Crystal record: Cr2SeTe (P-3m1)

The starting structure is that of CrTe (P6_3/mmc), with 1/2 of the Te replaced by Se in one ordered arrangement.

How was it computed?
We optimised the atoms and lattice with plane-wave PBE in GPAW, keeping the symmetry. We then ran SCAN (VASP) on the result. For comparison we relaxed it with the machine-learned potential PET-OMat-S.

Computing times, on virtual CPUs of a shared server
Method | k-points | One run
PBE (GPAW) | 10×10×3 | 2.2 min on 8 CPUs
SCAN (VASP) | 10×10×3 | not given
HSE06 (VASP) | 6×6×2 | not given
PET-OMat-S | n/a | under 1 s on 1 CPU
One run is the wall time to compute the 8-atom cell from scratch, at fixed geometry with those k-points, plus any analysis of its bands, orbitals and charges, which differs between methods.

The density of states is a broadened average over interpolated bands, and can be 20% or more from the value at the Fermi level itself. Bulk Cr2SeTe was computed with parallel spins. At its relaxed geometry under PBE, one antiparallel start ends about 95 meV per magnetic atom higher, and no other order was tried.

Where are the atoms?
Trigonal, P-3m1 (No. 164), with a = 3.943 Å, c = 12.540 Å
Cr 1a (0, 0, 0), 2c (0, 0, 0.2383), 1b (0, 0, 1/2)
Se 2d (1/3, 2/3, 0.1191)
Te 2d (2/3, 1/3, 0.3694)

What is known of its stability?
At 0 K, PET-OMat-S finds no imaginary vibration in a supercell of 32 atoms.

What does the calculation predict?
Property | PBE | PET-OMat-S | SCAN
Formation energy (eV/atom) | −0.134 | −0.142 | n/a
Spin moment per atom (μB) | 1.94 | n/a | 2.00
Volume per atom (Å³) | 21.11 | 21.38 | n/a
Bulk modulus (GPa) | n/a | 58 | n/a
Density of states at E_F (states/eV per atom) | 0.56 | n/a | 0.35

It has no band gap in PBE, and the states at the Fermi level are mainly Cr d. In Quantum ESPRESSO, PBE gives a formation energy of −0.217 eV/atom and a density of states at E_F of 0.48 states/eV per atom. Local-orbital PW91 in the program SIESTA disagrees on the formation energy, giving −0.287 eV/atom.